Relaxed structures: HfVS4

Biaxial strain was applied to HfVS4 in the (0001) plane. Positive strain is tensile. The atoms and the rest of the lattice relaxed, so that the only stress is the imposed one.

HfVS4 (P-3m1), -1.2% biaxial strain in the (0001) plane, spin-polarized, relaxed in rev-vdW-DF2 (VASP):
{"group": "P-3m1", "cell": {"a": 3.41, "c": 11.443}, "sites": [["Hf", "1a", 0, 0, 0], ["S", "2d", "1/3", "2/3", 0.3806], ["S", "2d", "1/3", "2/3", 0.865], ["V", "1b", 0, 0, 0.5]]}

HfVS4 (P-3m1), -2.4% biaxial strain in the (0001) plane, spin-polarized, relaxed in rev-vdW-DF2 (VASP):
{"group": "P-3m1", "cell": {"a": 3.368, "c": 11.498}, "sites": [["Hf", "1a", 0, 0, 0], ["S", "2d", "1/3", "2/3", 0.3796], ["S", "2d", "1/3", "2/3", 0.8641], ["V", "1b", 0, 0, 0.5]]}

HfVS4 (P-3m1), -3.6% biaxial strain in the (0001) plane, spin-polarized, relaxed in rev-vdW-DF2 (VASP):
{"group": "P-3m1", "cell": {"a": 3.327, "c": 11.556}, "sites": [["Hf", "1a", 0, 0, 0], ["S", "2d", "1/3", "2/3", 0.3785], ["S", "2d", "1/3", "2/3", 0.8633], ["V", "1b", 0, 0, 0.5]]}

HfVS4 (P-3m1), -3.6% biaxial strain in the (0001) plane, other dimensions held, spin-polarized, relaxed in rev-vdW-DF2 (VASP):
{"group": "P-3m1", "cell": {"a": 3.327, "c": 11.401}, "sites": [["Hf", "1a", 0, 0, 0], ["S", "2d", "1/3", "2/3", 0.3772], ["S", "2d", "1/3", "2/3", 0.8615], ["V", "1b", 0, 0, 0.5]]}
